Relaxed structures from a DFT study of interstitial Cu in SnO (P4/nmm)

They can include metastable forms and reference structures, such as a clean host or a free molecule. Learned potentials proposed many of the starting structures, and made any amorphous part.

A periodic cell (CuO24Sn24, charge +1), relaxed in r2SCAN+rVV10:
49
Lattice="7.5891 -3.7946 4.7668 3.7946 7.5891 -4.7668 -3.7946 7.5891 4.7668" pbc="T T T"
Sn 2.863 2.956 -1.384
Sn 2.883 6.653 -1.113
Sn 2.895 10.4 -1.114
Sn 6.607 6.673 -0.811
O 0.936 2.873 -0.229
O 4.757 2.882 -0.171
O 8.528 2.862 -0.014
O 2.862 4.717 -0.047
O 0.958 6.616 -0.007
O 2.855 8.52 0.046
O 0.969 10.439 0.001
O 6.644 4.754 0.077
O 4.705 6.615 0.195
O 8.547 6.637 0.153
O 4.706 10.438 0.201
O 6.619 8.525 0.469
Sn 0.996 0.967 0.776
Sn 4.725 0.964 0.815
Sn 0.978 4.688 1.097
Sn 0.97 12.388 1.077
Sn 4.685 4.641 1.187
Sn 8.586 4.698 1.214
Sn 0.955 8.53 1.155
Sn 4.631 8.525 1.377
Cu 2.839 0.949 2.377
Sn -0.909 6.561 3.395
Sn 6.585 10.408 3.538
Sn 2.887 10.506 3.54
Sn 6.531 -0.887 3.575
Sn 2.892 6.571 3.553
Sn 6.656 6.624 3.631
Sn 6.608 2.824 3.676
Sn 2.829 2.796 3.976
O -0.929 8.561 4.302
O -2.837 6.64 4.555
O 0.956 6.623 4.618
O 6.638 -2.844 4.699
O -0.931 4.76 4.695
O 2.838 8.541 4.662
O 6.637 8.553 4.735
O 6.628 0.93 4.805
O 2.844 4.726 4.845
O 6.644 4.739 4.795
O 4.739 6.631 4.768
O 4.758 2.835 4.953
Sn 0.877 4.835 5.945
Sn 4.725 8.55 5.881
Sn 4.776 4.792 5.987
Sn 4.836 0.92 6.122

A periodic cell (CuO24Sn24, charge +1), relaxed in r2SCAN+rVV10:
49
Lattice="7.5891 -3.7946 4.7668 3.7946 7.5891 -4.7668 -3.7946 7.5891 4.7668" pbc="T T T"
Cu 2.764 4.741 -2.113
Sn 6.568 6.659 -1.112
Sn 2.853 10.485 -1.129
Sn 2.825 2.527 -1.014
Sn 2.835 6.952 -1.015
O 0.852 10.452 -0.073
O 0.871 14.231 -0.058
O 2.838 4.728 -0.024
O 6.526 4.747 0.014
O 10.41 4.756 0.013
O 6.635 8.553 0.027
O 4.694 2.732 0.096
O 0.984 2.759 0.117
O 0.973 6.712 0.094
O 4.676 6.739 0.107
O 2.769 12.335 0.076
O 2.841 0.786 0.167
O 2.816 8.702 0.159
Sn 0.799 12.341 0.955
Sn 8.499 4.747 1.117
Sn 0.866 0.876 1.234
Sn 4.812 0.862 1.247
Sn 1.011 4.741 1.181
Sn 4.665 4.742 1.171
Sn 0.844 8.608 1.213
Sn 4.79 8.633 1.226
Sn 6.611 6.568 3.449
Sn 6.621 10.54 3.471
Sn 6.689 -0.951 3.643
Sn 2.863 2.833 3.605
Sn 6.686 2.812 3.625
Sn -0.949 6.595 3.641
Sn 2.843 6.614 3.575
Sn 2.744 10.454 3.628
O 6.596 8.562 4.381
O 4.726 -0.948 4.724
O 4.779 2.809 4.747
O 2.899 4.74 4.744
O 6.63 4.725 4.707
O 0.988 6.609 4.749
O 4.773 6.639 4.689
O 4.711 10.478 4.661
O 6.718 0.923 4.806
O 0.97 2.91 4.769
O 2.893 8.525 4.784
Sn 4.813 8.557 5.67
Sn 4.762 0.94 5.906
Sn 4.774 4.742 5.885
Sn 0.998 4.764 5.934

A periodic cell (CuO50Sn50, charge +1), relaxed in r2SCAN+rVV10:
101
Lattice="0 -11.3837 4.7668 -7.5891 3.7946 9.5336 -11.3837 3.7946 -4.7668" pbc="T T T"
Sn -12.342 -0.936 -1.157
Sn -8.552 -0.921 -1.158
Sn -12.292 2.847 -1.1
Sn -8.544 2.87 -0.799
O -10.453 -4.727 -0.207
O -8.552 -2.855 -0.084
O -12.346 -2.851 -0.037
O -4.76 -2.836 -0.029
O -10.434 -0.965 0.009
O -6.672 -0.96 0.019
O -2.867 -0.934 -0.032
O -12.323 0.93 0.031
O -4.774 0.945 0.041
O -14.218 2.827 -0.009
O -8.547 0.956 0.076
O -10.457 2.832 0.19
Sn -10.421 -6.636 0.792
Sn -10.425 -2.901 1.085
Sn -6.681 -2.894 1.095
Sn -2.861 -2.833 1.129
Sn -2.839 0.946 1.136
Sn -14.233 0.94 1.168
Sn -10.485 0.878 1.242
Sn -6.617 0.882 1.249
Sn -14.243 4.725 1.154
Cu -8.561 -6.647 2.388
Sn -1.025 -8.494 3.515
Sn -12.342 -0.959 3.616
Sn -8.554 -0.971 3.625
Sn -4.747 -0.968 3.625
Sn -16.124 2.842 3.603
Sn -12.345 2.842 3.612
Sn -8.559 2.849 3.628
Sn -4.812 -8.52 3.68
Sn -12.293 -4.774 3.662
Sn -4.791 -4.764 3.679
Sn -8.547 -4.774 3.965
O -18.036 6.632 4.562
O -0.952 -10.43 4.674
O -2.867 -8.547 4.747
O -14.221 -4.764 4.75
O -8.562 0.944 4.746
O -16.13 4.764 4.695
O -12.346 4.768 4.734
O -12.323 -6.656 4.815
O -4.755 -6.644 4.843
O -2.861 -4.748 4.766
O -12.339 -2.85 4.781
O -4.759 -2.844 4.8
O -10.442 -0.959 4.777
O -6.663 -0.959 4.772
O -14.235 -0.944 4.763
O -12.339 0.941 4.757
O -4.752 0.921 4.776
O -16.129 0.972 4.775
O -6.652 2.836 4.754
O -14.232 2.868 4.773
O -10.455 2.855 4.779
O -8.549 -2.866 4.851
O -6.638 -8.54 4.969
O -10.463 -4.75 4.952
O -6.631 -4.748 4.957
O -8.545 -6.643 5.237
Sn -18.016 4.796 5.849
Sn -2.828 -6.646 5.926
Sn -14.248 -2.854 5.893
Sn -6.664 0.946 5.909
Sn -14.226 0.963 5.916
Sn -10.449 0.953 5.911
Sn -14.255 4.799 5.859
Sn -10.493 -2.797 6.001
Sn -6.609 -2.791 6.006
Sn -10.53 -6.653 6.137
Sn -6.562 -6.639 6.153
Sn -16.134 -4.82 8.149
Sn -16.14 -0.86 8.141
Sn -12.293 -4.76 8.305
Sn -12.298 -0.888 8.294
Sn -8.609 2.808 8.281
Sn -4.741 -8.564 8.375
Sn -8.541 -4.724 8.401
Sn -4.743 -4.722 8.384
Sn -8.539 -0.942 8.363
Sn -12.37 2.869 8.375
O -16.14 -2.837 9.064
O -14.243 -4.741 9.349
O -14.248 -0.924 9.342
O -4.746 -6.65 9.496
O -8.553 -6.629 9.547
O -10.45 -4.713 9.533
O -6.643 -4.725 9.537
O -12.359 -2.821 9.469
O -8.55 -2.826 9.536
O -10.449 -0.934 9.507
O -6.645 -0.919 9.52
O -8.558 0.971 9.5
Sn -14.275 -2.831 10.343
Sn -10.464 -6.623 10.682
Sn -6.642 -6.64 10.658
Sn -10.459 -2.817 10.67
Sn -6.649 -2.815 10.682

A periodic cell (CuO24Sn24, charge +1), relaxed in r2SCAN+rVV10:
49
Lattice="7.5891 -3.7946 4.7668 3.7946 7.5891 -4.7668 -3.7946 7.5891 4.7668" pbc="T T T"
Sn 6.585 6.557 -1.347
Sn 2.847 2.807 -1.184
Sn 2.812 6.595 -1.216
Sn 2.719 10.441 -1.171
O 6.591 4.718 -0.095
O 4.739 6.629 -0.107
O 8.416 6.638 -0.108
O 4.76 2.783 -0.033
O 0.949 2.881 -0.031
O 2.872 4.715 -0.049
O 0.96 6.577 -0.037
O 2.854 8.516 -0.006
O 2.706 12.313 -0.011
O 8.519 2.903 0.067
O 10.386 4.883 0.144
O 0.859 10.312 0.068
O 0.873 14.322 0.076
Sn 4.783 8.544 0.874
Sn 4.735 0.909 1.116
Sn 0.968 4.73 1.148
Sn 4.743 4.722 1.083
Sn 0.846 12.321 1.145
Sn 0.978 1.024 1.21
Sn 8.407 4.801 1.167
Sn 0.979 8.435 1.219
Cu 6.547 8.501 2.615
Sn 2.812 2.935 3.444
Sn 6.623 -0.93 3.611
Sn 6.618 2.765 3.605
Sn -1.043 6.634 3.617
Sn 2.873 6.607 3.622
Sn 2.862 10.382 3.607
Sn 6.597 6.29 3.708
Sn 6.601 10.716 3.728
O 2.78 0.96 4.359
O 0.898 2.872 4.629
O 4.65 2.822 4.686
O 0.905 6.61 4.693
O 6.609 8.569 4.713
O 6.541 0.921 4.813
O 2.813 4.735 4.769
O -0.97 8.528 4.764
O 2.897 8.478 4.777
O 6.613 4.553 4.881
O 4.778 6.533 4.857
Sn 4.575 0.932 5.694
Sn 0.891 4.723 5.862
Sn 4.778 8.514 5.917
Sn 4.648 4.646 5.987

A periodic cell (CuO24Sn24, charge +1), relaxed in r2SCAN+rVV10:
49
Lattice="7.5891 -3.7946 4.7668 3.7946 7.5891 -4.7668 -3.7946 7.5891 4.7668" pbc="T T T"
Sn 2.841 2.846 -1.267
Sn 2.848 6.64 -1.18
Sn 6.653 6.667 -1.169
Sn 2.851 10.433 -1.158
O 2.848 0.969 0.022
O 0.977 2.842 0.021
O 4.715 2.846 0.002
O 2.846 4.72 -0.003
O 6.651 4.755 -0.044
O 0.94 6.659 -0.047
O 4.749 6.657 -0.024
O 2.847 8.534 -0.02
O 0.952 10.437 -0.026
O 6.644 8.543 0.073
O 4.737 10.434 0.064
Sn 0.874 0.872 1.143
Sn 4.824 0.888 1.142
Sn 8.541 4.735 1.12
Sn 0.895 4.814 1.138
Sn 4.81 4.807 1.141
Sn 0.954 8.543 1.124
Sn 0.943 12.329 1.124
Sn 4.698 8.504 1.192
Cu 2.853 2.826 1.467
Sn 6.649 -0.948 3.603
Sn 6.622 2.864 3.585
Sn -0.947 6.642 3.604
Sn 2.86 6.608 3.592
Sn 6.635 6.635 3.594
Sn 2.836 10.433 3.584
Sn 6.623 10.411 3.569
Sn 2.842 2.843 3.859
O 6.626 -2.865 4.719
O 6.636 0.96 4.733
O -2.862 6.622 4.723
O 0.963 6.626 4.744
O 2.858 8.527 4.712
O 6.632 8.532 4.742
O 4.731 10.433 4.728
O 4.754 -0.941 4.756
O 4.744 2.846 4.814
O -0.945 4.747 4.756
O 2.846 4.73 4.83
O 6.639 4.747 4.753
O 4.741 6.631 4.758
Sn 4.783 4.774 5.95
Sn 4.745 8.545 5.886
Sn 4.789 0.915 5.951
Sn 0.908 4.777 5.955

A periodic cell (CuO24Sn24, charge +1), relaxed in r2SCAN+rVV10:
49
Lattice="7.5891 -3.7946 4.7668 3.7946 7.5891 -4.7668 -3.7946 7.5891 4.7668" pbc="T T T"
Sn 2.888 6.594 -1.181
Sn 2.907 10.488 -1.19
Sn 2.699 2.896 -1.107
Sn 6.654 6.648 -1.094
O 2.866 8.531 -0.078
O 0.964 10.433 -0.1
O 4.725 2.794 -0.037
O 2.816 4.744 0.043
O 10.452 4.747 0.045
O 4.742 6.612 0.027
O 0.951 6.659 -0.046
O 6.625 8.537 0.048
O 2.855 12.334 0.032
O 2.814 0.963 0.08
O 0.9 2.869 0.112
O 8.592 2.864 0.096
O 6.683 4.75 0.078
O 8.551 6.659 0.064
O 4.729 10.436 0.057
O 0.93 14.21 0.068
Sn 0.967 8.545 0.882
Sn 0.936 0.945 1.239
Sn 4.737 4.725 1.17
Sn 0.917 4.792 1.21
Sn 8.588 4.781 1.239
Sn 4.725 8.531 1.18
Sn 0.947 12.297 1.166
Sn 4.741 0.96 1.281
Cu 1.071 8.866 3.237
Sn 6.595 2.816 3.587
Sn 6.585 6.671 3.587
Sn 3.042 10.562 3.637
Sn 6.629 -0.942 3.678
Sn 2.812 2.849 3.66
Sn -0.978 6.643 3.679
Sn 2.857 6.602 3.665
Sn 6.663 10.435 3.664
O 6.642 4.749 4.736
O 6.629 0.987 4.798
O 4.727 2.853 4.775
O 2.82 4.734 4.826
O 4.732 6.625 4.806
O 0.941 6.675 4.84
O 6.628 8.504 4.794
O 2.834 8.557 4.78
Sn 4.741 4.732 5.948
Sn 4.742 0.976 5.968
Sn 0.938 4.746 5.977
Sn 4.743 8.522 5.962

A periodic cell (CuO24Sn24, charge +1), relaxed in HSE06:
49
Lattice="7.5891 -3.7946 4.7668 3.7946 7.5891 -4.7668 -3.7946 7.5891 4.7668" pbc="T T T"
Sn 2.863 2.945 -1.369
Sn 2.881 6.658 -1.103
Sn 2.893 10.397 -1.1
Sn 6.61 6.662 -0.791
O 0.937 2.868 -0.225
O 4.76 2.876 -0.167
O 2.86 4.717 -0.056
O 8.526 2.861 -0.014
O 0.958 6.614 -0.006
O 0.969 10.441 -0.001
O 6.642 4.756 0.074
O 2.853 8.521 0.051
O 4.709 6.612 0.19
O 8.547 6.63 0.154
O 4.712 10.444 0.195
O 6.618 8.523 0.465
Sn 0.989 0.967 0.76
Sn 4.732 0.962 0.801
Sn 0.984 4.685 1.085
Sn 0.954 8.532 1.14
Sn 0.973 12.39 1.058
Sn 4.68 4.643 1.171
Sn 8.588 4.694 1.199
Sn 4.64 8.526 1.355
Cu 2.837 0.951 2.38
Sn -0.91 6.572 3.413
Sn 6.534 -0.883 3.591
Sn 2.894 6.574 3.567
Sn 6.655 6.623 3.646
Sn 6.587 10.406 3.558
Sn 2.884 10.505 3.556
Sn 6.606 2.822 3.688
Sn 2.833 2.805 3.992
O -0.926 8.562 4.304
O -2.837 6.645 4.556
O 0.962 6.627 4.616
O 6.644 -2.845 4.704
O -0.931 4.763 4.688
O 2.832 8.543 4.669
O 6.632 8.552 4.741
O 6.628 0.93 4.812
O 2.842 4.724 4.838
O 6.644 4.739 4.793
O 4.737 6.635 4.769
O 4.755 2.835 4.952
Sn 0.872 4.838 5.931
Sn 4.723 8.551 5.875
Sn 4.776 4.79 5.966
Sn 4.826 0.918 6.104

A periodic cell (CuO24Sn24, net moment 1 μB), relaxed in HSE06:
49
Lattice="7.5891 -3.7946 4.7668 3.7946 7.5891 -4.7668 -3.7946 7.5891 4.7668" pbc="T T T"
Sn 2.859 2.935 -1.358
Sn 2.874 6.652 -1.101
Sn 2.892 10.402 -1.103
Sn 6.601 6.616 -0.83
O 0.931 2.861 -0.22
O 4.757 2.876 -0.148
O 2.852 4.715 -0.046
O 0.952 6.619 -0.012
O 2.861 8.524 0.048
O 0.97 10.445 -0.009
O 6.645 4.737 0.101
O 8.543 6.617 0.134
O 4.713 6.605 0.188
O 4.725 10.447 0.189
O 6.627 8.52 0.405
Sn 0.963 0.961 0.777
Sn 4.756 0.965 0.835
Sn 0.966 4.691 1.091
Sn 0.949 8.537 1.144
Sn 0.972 12.386 1.079
Sn 4.677 4.647 1.202
Sn 8.584 4.691 1.211
Sn 4.671 8.527 1.355
Cu 2.825 0.945 2.384
Sn -0.908 6.575 3.422
Sn 6.583 10.399 3.54
Sn 6.531 -0.889 3.57
Sn 2.889 6.578 3.566
Sn 6.648 6.631 3.626
Sn 2.874 10.503 3.556
Sn 6.6 2.829 3.664
Sn 2.834 2.845 3.95
O -0.921 8.558 4.345
O -2.834 6.64 4.561
O 0.968 6.63 4.638
O 6.637 -2.852 4.702
O -0.924 4.766 4.703
O 2.84 8.548 4.671
O 6.639 8.557 4.747
O 4.736 10.447 4.749
O 6.618 0.929 4.788
O 2.855 4.743 4.849
O 6.648 4.748 4.774
O 4.739 6.644 4.767
O 4.757 2.845 4.933
Sn 4.734 8.554 5.883
Sn 0.884 4.833 5.958
Sn 4.784 4.795 5.978
Sn 4.807 0.917 6.083

A periodic cell (CuO24Sn24, charge +1), relaxed in DD-RSH-CAM:
49
Lattice="7.5891 -3.7946 4.7668 3.7946 7.5891 -4.7668 -3.7946 7.5891 4.7668" pbc="T T T"
Sn 2.856 2.913 -1.321
Sn 2.879 6.651 -1.08
Sn 2.891 10.407 -1.084
Sn 6.612 6.619 -0.818
O 0.923 2.855 -0.202
O 4.77 2.863 -0.156
O 2.853 4.708 -0.05
O 0.958 6.616 -0.001
O 0.969 10.442 -0.001
O 6.643 4.747 0.08
O 8.536 6.624 0.143
O 2.857 8.523 0.052
O 4.721 6.601 0.175
O 4.723 10.455 0.178
O 6.62 8.522 0.383
Sn 0.942 0.963 0.79
Sn 4.776 0.961 0.82
Sn 0.973 4.689 1.072
Sn 0.959 8.534 1.129
Sn 0.965 12.388 1.05
Sn 4.675 4.641 1.155
Sn 8.591 4.693 1.181
Sn 4.67 8.527 1.312
Cu 2.837 0.95 2.379
Sn -0.919 6.594 3.452
Sn 6.533 -0.881 3.604
Sn 2.899 6.576 3.583
Sn 6.588 10.401 3.56
Sn 2.888 10.503 3.572
Sn 6.608 2.828 3.708
Sn 6.66 6.619 3.658
Sn 2.833 2.849 3.965
O -0.929 8.557 4.386
O 0.972 6.638 4.623
O -2.852 6.653 4.571
O 6.634 -2.85 4.691
O -0.937 4.772 4.699
O 2.844 8.544 4.66
O 6.635 8.552 4.729
O 4.738 10.45 4.747
O 6.618 0.933 4.808
O 2.85 4.735 4.845
O 6.647 4.744 4.799
O 4.742 6.631 4.767
O 4.744 2.849 4.938
Sn 4.738 8.548 5.849
Sn 0.872 4.84 5.913
Sn 4.783 4.793 5.958
Sn 4.801 0.925 6.068

A periodic cell (CuO24Sn24, net moment 1 μB), relaxed in DD-RSH-CAM:
49
Lattice="7.5891 -3.7946 4.7668 3.7946 7.5891 -4.7668 -3.7946 7.5891 4.7668" pbc="T T T"
Sn 2.852 2.909 -1.312
Sn 2.872 6.647 -1.085
Sn 2.89 10.409 -1.087
Sn 6.606 6.582 -0.847
O 0.917 2.85 -0.199
O 4.768 2.863 -0.14
O 2.845 4.708 -0.04
O 0.954 6.62 -0.007
O 2.865 8.524 0.047
O 0.972 10.444 -0.007
O 6.649 4.73 0.096
O 8.534 6.612 0.127
O 4.726 6.59 0.173
O 4.736 10.46 0.175
O 6.629 8.52 0.337
Sn 0.923 0.959 0.801
Sn 4.788 0.964 0.851
Sn 0.956 4.695 1.081
Sn 0.956 8.538 1.137
Sn 0.964 12.384 1.063
Sn 4.673 4.644 1.183
Sn 8.588 4.687 1.189
Sn 4.696 8.527 1.312
Cu 2.823 0.945 2.385
Sn -0.918 6.595 3.463
Sn 6.583 10.391 3.547
Sn 6.529 -0.884 3.586
Sn 2.894 6.581 3.579
Sn 6.652 6.624 3.639
Sn 2.878 10.496 3.567
Sn 6.601 2.836 3.684
Sn 2.834 2.882 3.933
O -0.927 8.556 4.416
O 0.976 6.643 4.641
O -2.848 6.651 4.576
O 6.631 -2.856 4.692
O -0.93 4.773 4.71
O 2.847 8.549 4.672
O 6.64 8.553 4.737
O 4.742 10.442 4.743
O 6.61 0.933 4.787
O 2.861 4.751 4.848
O 6.653 4.752 4.784
O 4.745 6.643 4.764
O 4.746 2.86 4.922
Sn 0.881 4.837 5.936
Sn 4.747 8.552 5.866
Sn 4.789 4.799 5.968
Sn 4.787 0.924 6.051
